Computed properties of MgCdCo2O4 (Cmmm)

This crystal was derived from MgCdZn2O4 (Cmmm; itself made from ZnO by substitution) by replacing Zn by Co. Relaxed with r2SCAN (GPAW) in place of r2SCAN (VASP), this cell has proportions that differ by 3%, so its geometry is uncertain.

Method
We optimised the atoms and lattice with plane-wave r2SCAN in VASP, keeping the symmetry. We then ran PBEsol+SOC (VASP) on the result. For comparison we relaxed it with PBEsol (GPAW) and the machine-learned potential PET-OMat-S.

Computing times, on virtual CPUs of a shared Intel Xeon server
Method | k-points | One run
r2SCAN (VASP) | 7×7×12 | not given
r2SCAN (GPAW) | 7×7×12 | 7.3 min on 8 CPUs
PBEsol (GPAW) | 7×7×12 | 2.6 min on 8 CPUs
PBEsol+SOC (VASP) | 7×7×12 | not given
HSE06 (VASP) | 6×6×12 | not given
PET-OMat-S | n/a | under 1 s on 1 CPU
PBEsol+DMFT (w2dynamics) | 14×8×8 | not given
One run is the wall time to compute the 8-atom cell from scratch, at fixed geometry with those k-points, plus any analysis of its bands, orbitals and charges, which differs between methods. HSE06 (VASP) takes its exact exchange from every second k-point along each axis. DMFT's k-points and times are for primitive cells, which can have fewer atoms, and one run covers its bands and all the iterations of its loop.

r2SCAN often misses the gap of magnetic compounds like this one. The density of states is a broadened average over interpolated bands, and can be 20% or more from the value at the Fermi level itself. The spins were started parallel, and another order may lie lower.

Properties
Property | Method and value
Formation energy (eV/atom) | r2SCAN gives −1.516, PBEsol gives −1.122
Spin moment per atom (μB) | r2SCAN gives 0.75, PBEsol gives 0.71, PBEsol+SOC gives 0.73
Volume per atom (Å³) | r2SCAN gives 10.39, PBEsol gives 10.14, PET-OMat-S gives 10.78
Bulk modulus (GPa) | PET-OMat-S gives 151
Density of states at E_F (states/eV per atom) | r2SCAN gives 0.47, PBEsol gives 1.08, PBEsol+SOC gives 1.04

It has no band gap in r2SCAN, and the states at the Fermi level are mainly Co d. Dynamical mean-field theory (PBEsol+DMFT in w2dynamics; U = 8.1 eV and J = 0.88 eV on Co d; a static U of 8 eV on O p) describes the paramagnet at 600 K. Such results depend on U and J, and a gap is typically 0.6 eV off. The paramagnet is an insulator, whose gap is set by a wide band with few states. It has a gap of about 2.7 eV and unscreened d moments of up to 2.9 μB.

Stability
At 0 K, PET-OMat-S finds no imaginary vibration in a supercell of 64 atoms.

Structure
The crystal is orthorhombic (Cmmm). Its primitive cell in extended XYZ format, in Å:
8
Lattice="3.0548 -4.4913 0 3.0548 4.4913 0 0 0 3.0287" pbc="T T T"
O 1.386 0 0
O 3.055 2.375 1.514
O 3.055 -2.375 1.514
O 4.724 0 0
Mg 0 0 1.514
Co 1.527 -2.246 0
Co 1.527 2.246 0
Cd 3.055 0 1.514